Crystal record: NiZnS4 (P21/c)

The starting structure is that of CuS2 (P2_1), with Cu replaced by equal parts of Ni and Zn in one ordered arrangement.

How was it computed?
r2SCAN: meta-GGA DFT (VASP), gave the structure
PBEsol: plane-wave DFT (VASP), relaxed for itself
MACE-MPA-0: machine-learned potential, relaxed for itself

Computing times, on virtual CPUs of a shared Intel Xeon server
Method | k-points | One run
r2SCAN (VASP) | 6×6×6 | 3.6 min on 12 CPUs
PBEsol (VASP) | 6×6×6 | 1.8 min on 4 CPUs
MACE-MPA-0 | n/a | under 1 s on 1 CPU
One run is the wall time to compute the 12-atom cell from scratch, at fixed geometry with those k-points, plus any analysis of its bands, orbitals and charges, which differs between methods.

The properties listed below are for a state with no moment on Ni. The formation energy's elemental references include the S8 molecule. The density of states is a broadened average over interpolated bands, and can be 20% or more from the value at the Fermi level itself.

What does the calculation predict?
Property | Method and value
Formation energy (eV/atom) | r2SCAN gives −0.398, PBEsol gives −0.377, MACE-MPA-0 gives −0.293
Volume per atom (Å³) | r2SCAN gives 16.06, PBEsol gives 15.51, MACE-MPA-0 gives 16.42
Bulk modulus (GPa) | MACE-MPA-0 gives 78
Density of states within 0.4 eV of E_F (states/eV per atom) | r2SCAN gives 0.46, PBEsol gives 0.48

It has no band gap in r2SCAN, and the states at the Fermi level are mainly Ni d and S p. Local-orbital LDA in the program SIESTA disagrees on the formation energy, giving −0.575 eV/atom. r2SCAN in the program GPAW has no result, as it didn't converge within the allowed steps. PBEsol in the program GPAW has no result, as it didn't converge within the allowed steps.

What is known of its stability?
At 0 K, MACE-MPA-0 finds no imaginary vibration at the zone centre.

Where are the atoms?
Monoclinic, P21/c (No. 14), with a = 5.693 Å, b = 5.781 Å, c = 5.856 Å, β = 90.4°
S 4e (0.120, 0.092, 0.406), 4e (0.587, 0.112, 0.107)
Ni 2d (1/2, 0, 1/2)
Zn 2a (0, 0, 0)